Relaxed structures: TaNbV2O10

The amount of N in TaNbV2O10 was varied, by putting it in place of one O atom (site 10 of 10) in cells of 28 and 14 atoms. In each cell the atoms and the lattice relaxed.

TaNbV2O10 (Pm), relaxed in r2SCAN:
{"group": "Pm", "cell": {"a": 3.975, "b": 3.713, "c": 12.347, "beta": 90.02}, "sites": [["Nb", "1b", 0.0737, 0.5, 0.6483], ["O", "1a", 0.0041, 0, 0.6903], ["O", "1a", 0.0088, 0, 0.3206], ["O", "1a", 0.4792, 0, 0.1443], ["O", "1a", 0.503, 0, 0.8496], ["O", "1a", 0.9872, 0, 0.9922], ["O", "1b", 0.0107, 0.5, 0.4923], ["O", "1b", 0.4954, 0.5, 0.3504], ["O", "1b", 0.5195, 0.5, 0.6442], ["O", "1b", 0.9902, 0.5, 0.8214], ["O", "1b", 0.9941, 0.5, 0.1902], ["Ta", "1a", 0.9355, 0, 0.1481], ["V", "1a", 0.9017, 0, 0.8539], ["V", "1b", 0.0969, 0.5, 0.3541]]}

TaNbV2O10 (Pm), relaxed in PBEsol:
{"group": "Pm", "cell": {"a": 3.946, "b": 3.711, "c": 12.348, "beta": 90.02}, "sites": [["Nb", "1b", 0.0691, 0.5, 0.6486], ["O", "1a", 0.0042, 0, 0.6906], ["O", "1a", 0.0089, 0, 0.3208], ["O", "1a", 0.478, 0, 0.1436], ["O", "1a", 0.4998, 0, 0.8492], ["O", "1a", 0.9862, 0, 0.992], ["O", "1b", 0.0114, 0.5, 0.4926], ["O", "1b", 0.4982, 0.5, 0.3504], ["O", "1b", 0.5209, 0.5, 0.6439], ["O", "1b", 0.9899, 0.5, 0.8212], ["O", "1b", 0.9936, 0.5, 0.1908], ["Ta", "1a", 0.9417, 0, 0.1483], ["V", "1a", 0.9034, 0, 0.8537], ["V", "1b", 0.0946, 0.5, 0.3543]]}

N substituting for O (site 10 of 10) in TaNbV2O10 (Pm), 5% N, spin-polarized, relaxed in r2SCAN:
28
Lattice="-3.737 0.0028 -3.9473 -3.737 -0.0028 3.9473 -3.737 12.3788 -0.0042" pbc="T T T"
O -3.737 1.733 -2.082
O -5.62 4.331 -2.005
O -5.7 7.958 -1.9
O -7.474 10.506 -1.916
Ta -3.737 1.834 -0.252
V -7.474 10.573 -0.314
V -3.737 10.571 -0.31
Ta -7.474 1.894 -0.246
O -3.737 8.544 -0.089
O -5.597 2.354 -0.045
O -1.877 2.354 -0.045
O -7.474 3.967 0.029
O -3.737 3.967 0.003
O -5.592 6.089 0.031
O -1.882 6.089 0.031
O -9.316 10.138 0.007
O -5.632 10.138 0.007
O -7.474 12.299 -0.023
O -7.474 8.507 0.101
Nb -9.349 8.044 0.275
Nb -5.599 8.044 0.275
V -5.59 4.398 0.356
V -1.884 4.398 0.356
O -3.737 1.805 1.882
O -5.591 4.329 1.943
O -5.511 7.955 2.047
N -7.474 10.571 1.969
O -7.474 12.287 3.802

N substituting for O (site 10 of 10) in TaNbV2O10 (Pm), 5% N, spin-polarized, relaxed in PBEsol:
28
Lattice="-3.7324 0.0015 -3.9154 -3.7324 -0.0015 3.9154 -3.7324 12.3857 -0.0003" pbc="T T T"
O -3.732 1.724 -2.055
O -5.608 4.336 -1.972
O -5.705 7.957 -1.882
O -7.465 10.509 -1.907
V -7.465 10.578 -0.296
V -3.732 10.562 -0.336
Ta -3.732 1.846 -0.2
Ta -7.465 1.876 -0.197
O -3.732 8.541 -0.098
O -5.594 2.367 -0.04
O -1.871 2.367 -0.04
O -7.465 3.975 0.033
O -3.732 3.97 0.013
O -5.589 6.099 0.035
O -1.876 6.099 0.035
O -9.316 10.145 -0.01
O -5.614 10.145 -0.01
O -7.465 12.307 -0.017
O -7.465 8.524 0.116
Nb -9.338 8.05 0.25
Nb -5.591 8.05 0.25
V -5.592 4.403 0.347
V -1.873 4.403 0.347
O -3.732 1.794 1.871
O -5.589 4.334 1.943
N -7.465 10.568 1.926
O -5.492 7.955 2.034
O -7.465 12.302 3.773

N substituting for O (site 10 of 10) in TaNbV2O10 (Pm), 10% N, spin-polarized, relaxed in r2SCAN:
14
Lattice="-3.7146 0 0 0 -0.0181 -3.9432 0 -12.4895 -0.0623" pbc="T T T"
O -1.857 -10.108 -3.992
O -1.857 -6.374 -3.959
O 0 -8.49 -3.945
Nb -1.857 -4.471 -3.758
V -1.857 -8.098 -3.609
O 0 -10.673 -2.076
O -1.857 -8.124 -2.025
O -1.857 -4.452 -1.971
N 0 -1.883 -1.964
V 0 -1.817 -0.276
Ta 0 -10.642 -0.241
O -1.857 -2.221 -0.141
O 0 -3.904 -0.023
O 0 -0.052 -0.028

N substituting for O (site 10 of 10) in TaNbV2O10 (Pm), 10% N, spin-polarized, relaxed in PBEsol:
14
Lattice="-3.7329 0 0 0 -0.008 -3.9042 0 -12.4267 -0.0301" pbc="T T T"
O 0 -8.442 -3.887
O -1.866 -6.32 -3.89
Nb -1.866 -4.386 -3.702
V -1.866 -8.027 -3.57
O 0 -10.654 -2.039
O -1.866 -8.08 -1.974
N 0 -1.848 -1.974
O -1.866 -4.45 -1.906
V 0 -1.827 -0.319
Ta 0 -10.572 -0.171
O -1.866 -2.237 -0.074
O 0 -0.067 -0.063
O -1.866 -10.043 -0.041
O 0 -3.869 -0.011
